Relaxed structures: CdS

Films of CdS with (11-20) faces were cut to different thicknesses. Each has the bulk's composition, and bare surfaces. The in-plane lattice was held at the bulk's, and all atoms relaxed.

CdS (P63mc), relaxed in PBEsol+D3(BJ) (SIESTA):
{"group": "P6_3mc", "cell": {"a": 4.099, "c": 6.665}, "sites": [["Cd", "2b", "1/3", "2/3", 0.4997], ["S", "2b", "1/3", "2/3", 0.1233]]}

The (11-20) surface of CdS (P63mc), 4.1 Å film, relaxed in r2SCAN (VASP):
8
Lattice="6.7756 0 0 0 7.2172 0 0 0 15.065" pbc="T T F"
S 5.817 1.235 6.327
S 2.429 5.982 6.327
Cd 3.513 0.835 7.141
Cd 0.125 6.382 7.141
Cd 0.125 2.773 7.924
Cd 3.513 4.444 7.924
S 2.429 2.374 8.738
S 5.817 4.843 8.738

The (11-20) surface of CdS (P63mc), 4.1 Å film, relaxed in PBEsol+D3(BJ) (SIESTA):
8
Lattice="6.6668 0 0 0 7.0977 0 0 0 15.065" pbc="T T F"
S 5.725 1.218 6.274
S 2.392 5.879 6.274
Cd 3.455 0.825 7.169
Cd 0.121 6.272 7.169
Cd 0.121 2.724 7.896
Cd 3.455 4.374 7.896
S 2.392 2.331 8.791
S 5.725 4.767 8.791

The (11-20) surface of CdS (P63mc), 6.2 Å film, relaxed in r2SCAN (VASP):
12
Lattice="6.7756 0 0 0 7.2172 0 0 0 17.1299" pbc="T T F"
S 5.9 1.368 6.359
S 2.512 5.849 6.359
Cd 3.558 0.808 6.844
Cd 0.17 6.41 6.844
S 2.454 2.327 8.565
Cd 6.62 2.434 8.565
Cd 3.233 4.784 8.565
S 5.842 4.89 8.565
Cd 3.558 0.808 10.286
Cd 0.17 6.41 10.286
S 5.9 1.368 10.771
S 2.512 5.849 10.771

The (11-20) surface of CdS (P63mc), 6.2 Å film, relaxed in PBEsol+D3(BJ) (SIESTA):
12
Lattice="6.6668 0 0 0 7.0977 0 0 0 17.1299" pbc="T T F"
S 5.819 1.394 6.338
S 2.486 5.704 6.338
Cd 3.513 0.769 6.874
Cd 0.18 6.329 6.874
S 2.399 2.275 8.565
Cd 6.477 2.373 8.565
Cd 3.143 4.724 8.565
S 5.732 4.823 8.565
Cd 3.513 0.769 10.256
Cd 0.18 6.329 10.256
S 5.819 1.394 10.792
S 2.486 5.704 10.792

The (11-20) surface of CdS (P63mc), 8.3 Å film, relaxed in r2SCAN (VASP):
16
Lattice="6.7756 0 0 0 7.2172 0 0 0 19.1949" pbc="T T F"
S 5.908 1.314 6.314
S 2.52 5.903 6.314
Cd 3.589 0.812 6.96
Cd 0.201 6.405 6.96
Cd 6.683 2.442 8.418
Cd 3.295 4.775 8.418
S 2.48 2.357 8.613
S 5.868 4.86 8.613
S 5.868 1.251 10.582
S 2.48 5.966 10.582
Cd 3.295 1.166 10.777
Cd 6.683 6.051 10.777
Cd 0.201 2.797 12.235
Cd 3.589 4.42 12.235
S 2.52 2.295 12.881
S 5.908 4.922 12.881

The (11-20) surface of CdS (P63mc), 8.3 Å film, relaxed in PBEsol+D3(BJ) (SIESTA):
16
Lattice="6.6668 0 0 0 7.0977 0 0 0 19.1949" pbc="T T F"
S 5.826 1.319 6.303
S 2.493 5.779 6.303
Cd 3.556 0.77 7.04
Cd 0.222 6.327 7.04
Cd 6.553 2.4 8.415
Cd 3.219 4.698 8.415
S 2.425 2.311 8.649
S 5.759 4.787 8.649
S 5.759 1.238 10.546
S 2.425 5.859 10.546
Cd 3.219 1.149 10.78
Cd 6.553 5.949 10.78
Cd 0.222 2.779 12.155
Cd 3.556 4.319 12.155
S 2.493 2.23 12.892
S 5.826 4.868 12.892
